Relaxed structures: SnGe4SiN8

One point defect at a time was put into SnGe4SiN8: N vacancy (next to 3 Ge and 1 Si); Si-on-Ge antisite (6-fold site); Sn-on-Ge antisite (4-fold site). The perfect cell has 28 atoms. Its lattice was held, and the atoms relaxed.

SnGe4SiN8 (C2/m), relaxed in r2SCAN (VASP):
{"group": "C2/m", "cell": {"a": 10.132, "b": 5.836, "c": 5.893, "beta": 124.97}, "sites": [["Ge", "4f", 0.25, 0.25, 0.5], ["Ge", "4i", 0.1228, 0.5, 0.8638], ["N", "4i", 0.2371, 0, 0.7262], ["N", "4i", 0.2492, 0.5, 0.726], ["N", "8j", 0.0087, 0.2349, 0.2787], ["Si", "2c", 0, 0, 0.5], ["Sn", "2a", 0, 0, 0]]}

A neutral N vacancy (next to 3 Ge and 1 Si) in SnGe4SiN8 (C2/m), 28-atom cell, relaxed in r2SCAN (VASP):
27
Lattice="0 -5.8359 0 -5.0658 2.918 0.0001 -3.377 0 -9.6577" pbc="T T T"
Ge -5.085 -2.918 -9.032
N -6.789 0 -8.371
N -4.268 -4.494 -8.295
N -6.818 -2.918 -8.326
N -4.268 -1.342 -8.295
Si -5.239 0 -7.417
Ge -2.561 -4.396 -7.245
Ge -2.561 -1.44 -7.245
N -5.879 -1.347 -6.185
N -5.879 1.347 -6.185
N -3.307 -2.918 -6.135
Ge -5.053 -2.918 -5.463
Sn -6.728 0 -4.794
Ge -3.341 0 -4.207
N -5.009 -2.918 -3.509
N -5.112 0 -3.461
N -2.51 -4.264 -3.416
N -2.51 -1.572 -3.416
Si -3.337 -2.918 -2.408
Ge -5.894 -1.451 -2.415
Ge -5.894 1.451 -2.415
N -1.7 -2.918 -1.283
N -4.199 -1.559 -1.334
N -1.597 0 -1.305
N -4.199 1.559 -1.334
Ge -3.36 0 -0.726
Sn -5.049 -2.918 -0.004

A neutral N vacancy (next to 3 Ge and 1 Si) in SnGe4SiN8 (C2/m), 28-atom cell, relaxed in PBEsol (VASP):
27
Lattice="0 -5.8396 0 -5.0674 2.9198 0.0012 -3.3759 0 -9.6584" pbc="T T T"
Ge -5.089 -2.92 -9.034
N -6.785 0 -8.371
N -4.267 -4.493 -8.292
N -6.822 -2.92 -8.316
N -4.267 -1.347 -8.292
Si -5.227 0 -7.404
Ge -2.561 -4.392 -7.248
Ge -2.561 -1.448 -7.248
N -5.877 -1.349 -6.183
N -5.877 1.349 -6.183
N -3.307 -2.92 -6.134
Ge -5.054 -2.92 -5.461
Sn -6.729 0 -4.792
Ge -3.34 0 -4.219
N -5.006 -2.92 -3.508
N -5.108 0 -3.463
N -2.514 -4.271 -3.42
N -2.514 -1.568 -3.42
Si -3.341 -2.92 -2.409
Ge -5.895 -1.452 -2.416
Ge -5.895 1.452 -2.416
N -1.708 -2.92 -1.289
N -4.199 -1.559 -1.335
N -1.599 0 -1.308
N -4.199 1.559 -1.335
Ge -3.362 0 -0.723
Sn -5.053 -2.92 -0.001

A neutral Si-on-Ge antisite (6-fold site) in SnGe4SiN8 (C2/m), 28-atom cell, relaxed in r2SCAN (VASP):
28
Lattice="0 -5.8359 0 -5.0658 2.918 0.0001 -3.377 0 -9.6577" pbc="T T T"
Sn -8.436 -2.904 -9.648
Ge -5.081 -2.907 -8.977
N -4.18 -4.446 -8.276
N -6.84 -2.861 -8.293
N -4.226 -1.359 -8.305
N -6.732 -0.041 -8.312
Si -2.533 -4.377 -7.243
Ge -2.533 -1.459 -7.243
Si -5.066 0 -7.243
N -3.291 -2.975 -6.194
N -5.951 -1.39 -6.211
N -3.4 0.041 -6.175
N -5.905 1.359 -6.181
Ge -5.051 -2.929 -5.51
Sn -1.695 -2.932 -4.838
Ge -3.388 0.007 -4.181
N -2.542 -4.288 -3.477
N -5.015 -2.919 -3.513
N -2.541 -1.549 -3.494
N -5.139 -0.002 -3.515
Ge -0.844 -4.377 -2.414
Si -3.377 -2.918 -2.414
Ge -0.844 -1.459 -2.414
N -4.213 -1.548 -1.352
N -1.739 -2.917 -1.316
N -1.615 0.002 -1.313
N -4.213 1.549 -1.335
Ge -3.366 -0.007 -0.648

A neutral Si-on-Ge antisite (6-fold site) in SnGe4SiN8 (C2/m), 28-atom cell, relaxed in PBEsol (VASP):
28
Lattice="0 -5.8396 0 -5.0674 2.9198 0.0012 -3.3759 0 -9.6584" pbc="T T T"
Sn -8.435 -2.905 -9.648
Ge -5.08 -2.91 -8.979
N -4.181 -4.448 -8.274
N -6.839 -2.863 -8.29
N -4.227 -1.36 -8.304
N -6.73 -0.043 -8.313
Si -2.532 -4.38 -7.244
Ge -2.532 -1.46 -7.244
Si -5.066 0 -7.243
N -3.293 -2.977 -6.196
N -5.951 -1.392 -6.212
N -3.401 0.043 -6.174
N -5.904 1.36 -6.182
Ge -5.051 -2.93 -5.507
Sn -1.696 -2.934 -4.839
Ge -3.389 0.007 -4.183
N -2.544 -4.291 -3.475
N -5.013 -2.921 -3.514
N -2.544 -1.549 -3.492
N -5.14 -0.002 -3.513
Ge -0.844 -4.38 -2.415
Si -3.378 -2.92 -2.414
Ge -0.844 -1.46 -2.415
N -4.212 -1.548 -1.353
N -1.742 -2.919 -1.314
N -1.616 0.002 -1.315
N -4.212 1.549 -1.336
Ge -3.366 -0.007 -0.645

A neutral Sn-on-Ge antisite (4-fold site) in SnGe4SiN8 (C2/m), 28-atom cell, relaxed in r2SCAN (VASP):
28
Lattice="0 -5.8359 0 -5.0658 2.918 0.0001 -3.377 0 -9.6577" pbc="T T T"
Sn -3.378 0 -9.656
Sn -5.071 -2.918 -9.037
N -6.908 -2.918 -8.275
N -6.71 0 -8.338
N -4.192 -4.537 -8.247
N -4.192 -1.299 -8.247
Ge -2.54 -4.387 -7.215
Ge -2.54 -1.449 -7.215
Si -5.043 0 -7.214
N -5.899 -1.371 -6.168
N -5.899 1.371 -6.168
N -3.307 -2.918 -6.145
N -3.424 0 -6.095
Ge -5.051 -2.918 -5.486
Sn -6.754 0 -4.83
Ge -3.393 0 -4.185
N -2.547 -4.299 -3.502
N -5.012 -2.918 -3.515
N -2.547 -1.537 -3.502
N -5.131 0 -3.52
Si -3.375 -2.918 -2.448
Ge -5.909 -1.463 -2.449
Ge -5.909 1.463 -2.449
N -1.746 -2.918 -1.454
N -4.215 -1.547 -1.347
N -1.615 0 -1.324
N -4.215 1.547 -1.347
Ge -3.364 0 -0.659

A neutral Sn-on-Ge antisite (4-fold site) in SnGe4SiN8 (C2/m), 28-atom cell, relaxed in PBEsol (VASP):
28
Lattice="0 -5.8396 0 -5.0674 2.9198 0.0012 -3.3759 0 -9.6584" pbc="T T T"
Sn -5.07 -2.92 -9.04
N -6.907 -2.92 -8.273
N -6.705 0 -8.337
N -4.191 -4.539 -8.247
N -4.191 -1.301 -8.247
Ge -2.538 -4.39 -7.216
Ge -2.538 -1.45 -7.216
Si -5.045 0 -7.214
N -5.898 -1.373 -6.168
N -5.898 1.373 -6.168
N -3.307 -2.92 -6.148
N -3.427 0 -6.096
Ge -5.051 -2.92 -5.484
Sn -1.689 -2.92 -4.83
Ge -3.396 0 -4.187
N -2.551 -4.302 -3.5
N -5.012 -2.92 -3.516
N -2.551 -1.537 -3.5
N -5.132 0 -3.516
Si -3.378 -2.92 -2.447
Ge -5.911 -1.464 -2.447
Ge -5.911 1.464 -2.447
N -1.748 -2.92 -1.454
N -4.214 -1.547 -1.348
N -1.616 0 -1.327
N -4.214 1.547 -1.348
Ge -3.363 0 -0.656
Sn 0 0 0.001
